Relaxed structures: GaBAsSb

One point defect at a time was put into GaBAsSb: As vacancy; As-on-Sb antisite; Ga interstitial. The perfect cell has 28 atoms. Its lattice was held, and the atoms relaxed.

A neutral As vacancy in GaBAsSb (R3m), 28-atom cell, spin-polarized, relaxed in LDA (GPAW):
{"group": "R3", "cell": {"a": 10.074, "c": 18.917}, "sites": [["As", "9b", 0.0642, 0.2514, 0.5503], ["As", "9b", 0.1399, 0.727, 0.8848], ["B", "3a", 0, 0, 0.0032], ["B", "9b", 0.0492, 0.2381, 0.6589], ["B", "9b", 0.1417, 0.7153, 0.9939], ["Ga", "3a", 0, 0, 0.5021], ["Ga", "9b", 0.0582, 0.2446, 0.1719], ["Ga", "9b", 0.1793, 0.1452, 0.8406], ["Sb", "3a", 0, 0, 0.3632], ["Sb", "9b", 0.0466, 0.2371, 0.032], ["Sb", "9b", 0.1457, 0.7146, 0.3662]]}

A neutral As-on-Sb antisite in GaBAsSb (R3m), 28-atom cell, relaxed in LDA (GPAW):
{"group": "R3", "cell": {"a": 10.074, "c": 18.917}, "sites": [["As", "3a", 0, 0, 0.4575], ["As", "3a", 0, 0, 0.9362], ["As", "9b", 0.0476, 0.236, 0.1227], ["As", "9b", 0.1448, 0.7126, 0.4584], ["B", "3a", 0, 0, 0.566], ["B", "9b", 0.0498, 0.2376, 0.2321], ["B", "9b", 0.153, 0.711, 0.5677], ["Ga", "3a", 0, 0, 0.0687], ["Ga", "9b", 0.0464, 0.2383, 0.7415], ["Ga", "9b", 0.141, 0.7127, 0.0764], ["Sb", "9b", 0.0492, 0.2415, 0.6037], ["Sb", "9b", 0.1432, 0.7177, 0.9381]]}

A neutral Ga interstitial in GaBAsSb (R3m), 28-atom cell, relaxed in LDA (GPAW):
29
Lattice="1.9038 -5.4958 6.3057 -3.8076 -4.3966 -6.3057 5.7114 -1.0992 -6.3057" pbc="T T T"
As 1.833 -5.453 -10.491
Ga 3.742 -4.359 -8.502
Sb -0.049 -6.56 -6.978
Sb 3.745 -6.706 -6.891
Sb 1.708 -3.187 -6.892
B 1.803 -7.701 -6.25
B 3.742 -4.359 -6.257
B 3.738 -10.904 -6.23
B -0.107 -4.387 -6.23
As 1.759 -7.617 -4.211
As -0.067 -4.366 -4.185
As 3.742 -4.358 -4.205
Ga 3.636 -8.691 -3.281
Ga -1.973 -5.582 -3.281
Ga 5.628 -5.462 -3.265
Ga 1.843 -5.44 -3.265
Ga 3.755 -2.172 -3.265
Ga 0.043 -2.101 -3.281
Ga -0.066 -8.755 -3.209
Sb 5.635 -5.471 -0.672
Sb 1.833 -5.442 -0.672
Sb -0.066 -8.755 -0.632
Sb 0.062 -2.084 -0.586
B -0.02 -6.579 0.077
B 3.721 -6.504 0.055
B 1.894 -3.268 0.055
As -0.059 -6.554 2.122
As 3.815 -6.508 2.095
As 1.844 -3.347 2.095
